Crystal record: Zr2CP (P-3m1)

Zr2CP was derived from Zr2CN (P-3m1; itself made from ZrN by substitution) by replacing N by P.

How was it computed?
The DFT code relaxed the cell in PBEsol, with the DFT code's soft PAW datasets, plane waves to 420 eV, Gaussian smearing of 0.1 eV. A copy was also relaxed with the machine-learned potential PET-OMat-S.

Computing times, on virtual CPUs of a shared Intel Xeon (Granite Rapids) server
Method | k-points | One run
PBEsol | 13×13×7 | 32 s on 1 CPU
r2SCAN | 13×13×7 | 57 s on 1 CPU
PET-OMat-S | n/a | under 1 s on 1 CPU
One run is the wall time to compute the 4-atom cell from scratch, at fixed geometry with those k-points, plus any analysis of its bands, orbitals and charges, which differs between methods.

The formation energy's elemental references include diamond-cubic C and orthorhombic P. The plasma energy is the unscreened one, from the bands' slopes on the Fermi surface, which was sampled on a fine grid of its own, and not on the k-mesh. It is not the plasmon's energy, which is shifted by transitions between bands. Among metals that have been measured, Drude fits to optical data mostly come within 10% of such values for simple and noble metals. They are up to about 40% lower for transition metals and their compounds, and lower still for strongly correlated ones. The mean over directions is a root mean square. The resistivity is only the part that phonons cause in a perfect, ordered crystal, by the Boltzmann equation with harmonic phonons and no thermal expansion. In tests, half of 39 compounds measured 1.2 to 2 times PBEsol's, in part from their defects. A third measured more, carbides often several times as much, and a few somewhat less. With a mean free path under about 3 nm a real metal's resistivity begins to saturate. That is left out, and may be why PBEsol puts titanium's and vanadium's about 25% high. The mean over directions is the inverse of the mean conductivity, and is near a polycrystal's value.

Where are the atoms?
The crystal is trigonal, P-3m1 (No. 164), with a = 3.413 Å, c = 6.056 Å. Its sites are C 1a (0, 0, 0); P 1b (0, 0, 1/2); Zr 2d (1/3, 2/3, 0.210).

What is known of its stability?
At 0 K, PBEsol finds no imaginary vibration in a supercell of 72 atoms.

What does the calculation predict?
Property | Method and value
Formation energy (eV/atom) | PBEsol gives −1.021, PET-OMat-S gives −1.016
Volume per atom (Å³) | PBEsol gives 15.28, PET-OMat-S gives 15.66
Resistivity from phonons at 300 K (mean over directions), in μΩ cm | PBEsol gives 87.1
Drude plasma energy (mean over directions), in eV | PBEsol gives 3.70

It has no band gap in PBEsol, and the states at the Fermi level are mainly Zr d. r2SCAN in a DFT program disagrees on the resistivity from phonons at 300 K (mean over directions), giving 112.2 μΩ cm.